Relaxed structures: Ti3Co3Ge2Si

One point defect at a time was put into Ti3Co3Ge2Si: Ti vacancy; Co vacancy; C interstitial. The perfect cell has 27 atoms. Its lattice was held, and the atoms relaxed.

Ti3Co3Ge2Si (P3), relaxed in PBEsol:
{"group": "P3", "cell": {"a": 6.032, "c": 3.726}, "sites": [["Co", "3d", 0.2492, 0.0092, 0.9994], ["Ge", "1a", 0, 0, 0.4994], ["Ge", "1b", "1/3", "2/3", 0.0005], ["Si", "1c", "2/3", "1/3", 0.0004], ["Ti", "3d", 0.4394, 0.4336, 0.5005]]}

A neutral Ti vacancy in Ti3Co3Ge2Si (P3), 27-atom cell, relaxed in PBEsol:
26
Lattice="-3.0158 5.2234 3.7255 -3.0158 -5.2234 3.7255 6.0315 0 3.7255" pbc="T T T"
Ge 0.142 0.01 1.872
Co -0.678 -1.307 3.705
Co -0.757 1.255 3.724
Co 1.466 0.053 3.815
Ti 1.359 -2.374 5.506
Ti -2.556 0.026 5.544
Ti 1.379 2.295 5.522
Ti -1.674 -2.897 5.631
Ge 0.079 -0.033 5.619
Ti 3.482 0.032 5.616
Ti -1.734 2.881 5.639
Co -4.647 0.046 7.19
Ge 0.065 3.61 7.35
Si 0.06 -3.588 7.368
Ge 3.016 -1.747 7.436
Co -0.664 -1.336 7.415
Co -0.735 1.295 7.384
Si 3.019 1.756 7.445
Ge -3.034 -1.625 7.522
Si -3.038 1.625 7.504
Co 2.279 -3.956 7.56
Co 2.359 3.922 7.552
Co 1.436 0.05 7.656
Ti 1.235 -2.158 9.309
Ge -0.513 0.007 9.327
Ti 1.285 2.127 9.302

A neutral Co vacancy in Ti3Co3Ge2Si (P3), 27-atom cell, relaxed in PBEsol:
26
Lattice="-3.0158 5.2234 3.7255 -3.0158 -5.2234 3.7255 6.0315 0 3.7255" pbc="T T T"
Ge 0.136 -0.006 1.73
Ge -2.99 -1.767 3.697
Ge 2.992 -1.728 3.717
Co -0.686 -1.287 3.695
Co 1.451 0.049 3.67
Co -0.759 1.249 3.683
Si 3.004 1.719 3.724
Si -0.107 -3.533 3.769
Ge -0.132 3.573 3.766
Ti 1.278 -2.291 5.571
Ti -2.685 0.032 5.568
Ge -0.015 0.004 5.594
Ti 3.466 0.02 5.583
Ti 1.325 2.27 5.55
Ti -1.698 -2.869 5.711
Ti -1.744 2.839 5.684
Co 2.191 -3.963 7.445
Si 3.035 1.753 7.413
Co 2.271 3.905 7.438
Co -0.735 -1.295 7.496
Co 1.474 0.037 7.489
Co -0.811 1.238 7.501
Ti 1.316 -2.348 9.243
Ti 1.367 2.32 9.236
Ti -2.521 0.031 9.331
Ge 0.163 0 9.441

A neutral C interstitial in Ti3Co3Ge2Si (P3), 27-atom cell, relaxed in PBEsol:
28
Lattice="-3.0158 5.2234 3.7255 -3.0158 -5.2234 3.7255 6.0315 0 3.7255" pbc="T T T"
Ge 0.001 0.124 1.942
Si -0.036 -3.344 3.744
Ge 3.026 -1.573 3.732
Ge -2.987 -1.625 3.812
Co -0.7 -1.176 3.769
Co 1.471 0.175 3.778
Co -0.768 1.356 3.81
Si -3.014 1.796 3.843
Ge 0.051 3.565 3.845
C 2.288 -3.825 5.613
Ti 1.274 -2.109 5.629
Ge 0.001 0.097 5.633
Ti -1.746 3.073 5.646
Ti -1.631 -2.871 5.657
Ti -4.587 -2.444 5.689
Ti -2.631 0.106 5.714
Ti 3.411 0.092 5.655
Ti 1.377 2.347 5.705
Co -0.76 1.366 7.44
Co 2.277 -3.898 7.534
Si 0 -3.39 7.528
Co -0.68 -1.22 7.468
Co 1.497 0.132 7.454
Co -4.501 0.131 7.601
Co 2.331 3.978 7.596
Ti -2.447 0.188 9.338
Ti 1.208 2.256 9.345
Ge 0.243 -0.273 9.404
